Computed properties of BaMg2BiAs (C2/m)

BaMg2BiAs was built from BaMg2Bi2 (P-3m1) by replacing 50% of the Bi by As in an ordered pattern.

Structure relaxed by PBEsol in the program VASP. Also run on that structure: the hybrid HSE06@PBE (GPAW).

Computing times, on virtual CPUs of a shared Intel Xeon server
Method | k-points | One run
PBEsol (VASP) | 5×5×5 | not given
GLLB-SC (GPAW) | 5×5×5 | 7.4 min on 2 CPUs
HSE06@PBE (GPAW) | 3×3×3 | 7.8 min on 4 CPUs
One run is the wall time to compute the 10-atom cell from scratch, at fixed geometry with those k-points, plus any analysis of its bands, orbitals and charges, which differs between methods.

Spin-orbit coupling is left out of the properties listed below, though the crystal holds Bi. The thermal expansion is from quasi-harmonic theory to first order, for the perfect crystal. Against 85 measured crystals, PBEsol's mean coefficient was typically 8% off in insulators and 12% in metals, mostly too low, and one time in ten a quarter off or more. The phonons were computed in supercells, with k-meshes of their own. The learned potential's expansion is only a rough guide: typically 10% off PBEsol's, and at times a third or more.

Method | Band gap (eV) | Formation energy (eV/atom) | Volume per atom (Å³) | Mean linear thermal expansion coefficient at 300 K (10⁻⁶/K)
PBEsol | 0.66 | −0.778 | 29.69 | 13.8
HSE06@PBE | 1.24 | n/a | n/a | n/a

In PBEsol the gap is indirect; the valence edge is mainly Bi p and As p. GLLB-SC in the program GPAW disagrees on the band gap, giving 1.59 eV.

At 0 K, PBEsol finds no imaginary vibration at the zone centre. Its PBEsol energy of mixing from BaMg2Bi2 and BaMg2As2 in the P-3m1 structure is +23 meV/atom.

data_BaMg2BiAs
_symmetry_space_group_name_H-M 'C2/m'
_symmetry_Int_Tables_number 12
_cell_length_a 17.698
_cell_length_b 4.648
_cell_length_c 8.081
_cell_angle_alpha 90
_cell_angle_beta 116.71
_cell_angle_gamma 90
loop_
_atom_site_label
_atom_site_fract_x
_atom_site_fract_y
_atom_site_fract_z
Mg1 0.5605 0 0.2155
Mg2 0.0627 0 0.7431
Ba1 0.2465 0 0.2288
Bi1 0.1218 0 0.4565
As1 0.3868 0 0.0522